Orthorhombic NaLiSc2O4 from first principles

NaLiSc2O4 was derived from NaLiGa2O4 (C2221; itself made from LiAlO2 by substitution) by replacing Ga by Sc.

The geometry is from PBE (VASP, 520 eV cutoff) under symmetry constraints. Single-point runs followed with mBJ (VASP). Values from the machine-learned potential SevenNet-0+D3(BJ) follow a separate relaxation.

Computing times, on virtual CPUs of a shared server
Method | k-points | One run
PBE (VASP) | 4×4×4 | 5 min on 1 CPU
mBJ (VASP) | 4×4×4 | 5.8 min on 4 CPUs
SevenNet-0+D3(BJ) | n/a | under 1 s on 1 CPU
One run is the wall time to compute the 16-atom cell from scratch, at fixed geometry with those k-points, plus any analysis of its bands, orbitals and charges, which differs between methods.

The crystal is orthorhombic, C2221 (No. 20), with a = 7.978 Å, b = 8.418 Å, c = 6.988 Å. Its sites are Li 4a (0.684, 0, 0); O 8c (0.497, 0.174, 0.026), 8c (0.195, 0.030, 0.760); Na 4b (0, 0.189, 1/4); Sc 4b (0, 0.182, 3/4), 4a (0.331, 0, 0). Na has 4 O at 2.25 to 2.41 Å; Li has 4 O at 2.08 to 2.10 Å; Sc has 4 O at 1.98 to 2.01 Å.

Property | Method and value
Band gap (eV) | PBE gives 3.91, mBJ gives 6.16
Formation energy (eV/atom) | PBE gives −2.802, SevenNet-0+D3(BJ) gives −2.868
Volume per atom (Å³) | PBE gives 14.67, SevenNet-0+D3(BJ) gives 14.28
Bulk modulus (GPa) | SevenNet-0+D3(BJ) gives 64
Harmonic-mean electron mass (m_e) | PBE gives 0.578

In PBE the gap is direct; the valence edge is mainly O p; the conduction edge is mainly O s, Sc s and Sc d.

At 0 K, SevenNet-0+D3(BJ) finds no imaginary vibration at the zone centre.